Relaxed structures: Pb6SSe3Te2

The amount of Cl in Pb6SSe3Te2 was varied, by putting it in place of one Se atom (site 2 of 2) in cells of 36 and 24 atoms. In each cell the atoms and the lattice relaxed.

Cl substituting for Se (site 2 of 2) in Pb6SSe3Te2 (C2/m), 11.1% Cl, relaxed in r2SCAN:
36
Lattice="-1.2254 -6.6857 -7.2495 -1.2254 6.6857 -7.2495 10.3006 0 -7.3105" pbc="T T T"
Se 6.647 0 -18.224
Pb 7.775 -2.16 -16.462
Pb 7.861 2.188 -16.454
Pb 3.74 0.011 -16.335
S 1.442 0.035 -14.656
Te 5.233 -2.197 -14.54
Te 5.233 2.209 -14.54
S 9.024 0.035 -14.424
Pb 6.421 -4.605 -12.669
Pb 6.726 0.011 -12.744
Pb 6.418 4.553 -12.677
Pb 2.691 -2.16 -12.618
Pb -1.17 0.097 -12.641
Pb 2.605 2.188 -12.626
Se 3.922 -4.311 -10.936
Cl 0.083 -2.335 -10.884
Se 7.767 -2.342 -10.918
Se 3.82 0 -10.855
Se 0.083 2.352 -10.884
Se 7.77 2.375 -10.894
Se 3.925 4.343 -10.912
Pb 5.274 -2.133 -9.153
Pb 5.271 2.081 -9.161
Pb 1.39 4.561 -9.156
Pb 1.473 -4.69 -9.054
Pb 8.898 -0.049 -9.141
Pb 1.336 0.097 -9.127
Te -1.213 -4.477 -7.254
Te 2.602 -2.203 -7.287
S 6.459 0.012 -7.29
Te 2.604 2.208 -7.265
Te -1.211 4.483 -7.232
Pb -0.082 1.996 -5.465
Pb 0.001 -2.125 -5.363
Pb 4.019 -0.049 -5.44
Se 1.308 -0.002 -3.635

Cl substituting for Se (site 2 of 2) in Pb6SSe3Te2 (C2/m), 11.1% Cl, relaxed in PBEsol:
36
Lattice="-1.2097 -6.5892 -7.1427 -1.2097 6.5892 -7.1427 10.1483 0 -7.1993" pbc="T T T"
Se 6.474 -0.002 -17.909
Pb 7.69 -2.092 -16.181
Pb 3.763 0.016 -16.173
Pb 7.747 2.13 -16.19
Te 5.153 -2.169 -14.323
S 1.386 0.015 -14.34
S 8.919 0.015 -14.307
Te 5.153 2.173 -14.323
Pb 6.329 -4.527 -12.484
Pb 2.615 -2.092 -12.466
Pb 6.542 0.016 -12.474
Pb -1.073 0.082 -12.488
Pb 2.558 2.13 -12.457
Pb 6.326 4.502 -12.507
Se 3.855 -4.262 -10.761
Se 7.64 -2.309 -10.765
Cl 0.078 -2.346 -10.723
Se 3.832 -0.002 -10.737
Se 0.078 2.333 -10.723
Se 7.66 2.327 -10.743
Se 3.875 4.28 -10.739
Pb 5.189 -2.087 -8.996
Pb 8.764 -0.031 -9.035
Pb 1.23 0.082 -8.959
Pb 5.186 2.063 -9.019
Pb 1.385 4.499 -9.02
Pb 1.467 -4.615 -8.91
Te 2.558 -2.17 -7.179
S 6.362 0.004 -7.18
Te 2.566 2.173 -7.163
Te -1.2 -4.416 -7.141
Te -1.192 4.419 -7.125
Pb -0.1 1.974 -5.394
Pb -0.018 -2.09 -5.284
Pb 3.96 -0.031 -5.326
Se 1.288 0.01 -3.581

Cl substituting for Se (site 2 of 2) in Pb6SSe3Te2 (C2/m), 16.7% Cl, relaxed in r2SCAN:
24
Lattice="7.6133 0 0.0034 3.8066 6.6559 0.0017 2.5113 0 14.6518" pbc="T T T"
Te 7.626 2.204 0.04
Te 3.8 4.481 0.03
Pb 1.389 0.07 1.815
Pb 4.941 1.977 1.809
Pb 8.896 4.532 1.896
Se 6.338 0.021 3.666
Se 2.531 2.4 3.664
Cl 6.338 4.257 3.666
Pb 3.78 4.532 5.435
Pb 3.674 0.07 5.512
Pb 7.735 1.977 5.522
Te 5.049 2.204 7.291
Te 8.876 4.481 7.301
S 8.889 0.065 7.358
Pb 10.066 2.088 9.215
Pb 10.27 6.636 9.211
Pb 6.273 4.519 9.276
Se 7.593 2.343 10.991
Se 11.4 4.398 10.993
Se 7.593 6.652 10.991
Pb 8.914 4.519 12.707
Pb 5.121 2.088 12.768
Pb 12.53 6.636 12.775
S 6.298 0.065 14.625

Cl substituting for Se (site 2 of 2) in Pb6SSe3Te2 (C2/m), 16.7% Cl, relaxed in PBEsol:
24
Lattice="7.493 0 -0.0079 3.7465 6.5698 -0.0039 2.4499 0 14.4619" pbc="T T T"
Te 7.5 2.165 0.02
Te 3.743 4.415 0.02
Pb 1.362 0.068 1.832
Pb 4.857 1.974 1.779
Pb 8.727 4.494 1.833
Se 6.232 0.015 3.61
Se 2.486 2.355 3.614
Cl 6.232 4.19 3.61
Pb 3.61 0.068 5.395
Pb 7.607 1.974 5.441
Pb 3.737 4.494 5.386
S 1.243 0.023 7.247
Te 4.965 2.165 7.199
Te 8.722 4.415 7.199
Pb 9.894 2.079 9.087
Pb 6.151 4.485 9.116
Pb 10.098 6.567 9.101
Se 7.457 2.304 10.841
Se 11.204 4.299 10.837
Se 7.457 6.567 10.841
Pb 5.02 2.079 12.594
Pb 8.764 4.485 12.565
Pb 12.31 6.567 12.572
S 6.178 0.023 14.442
